Relaxed structures: Ti2AlS4

In Ti2AlS4 at 9 GPa, every Al atom was replaced by Mg or Ga. Each began in the structure of Ti2AlS4, and the atoms and the lattice relaxed at 9 GPa within its symmetry.

Ti2MgS4 (Fd-3m), at 9 GPa, relaxed in PBEsol (VASP):
{"group": "Fd-3m", "origin": 2, "cell": {"a": 9.916}, "sites": [["Mg", "8b", 0.125, 0.125, 0.625], ["S", "32e", 0.0083, 0.0083, 0.2417], ["Ti", "16c", 0, 0, 0]]}

Ti2GaS4 (Fd-3m), at 9 GPa, relaxed in PBEsol (VASP) (doubtful):
{"group": "Fd-3m", "origin": 2, "cell": {"a": 9.765}, "sites": [["Ga", "8b", 0.125, 0.125, 0.625], ["S", "32e", 0.0051, 0.0051, 0.2449], ["Ti", "16c", 0, 0, 0]]}
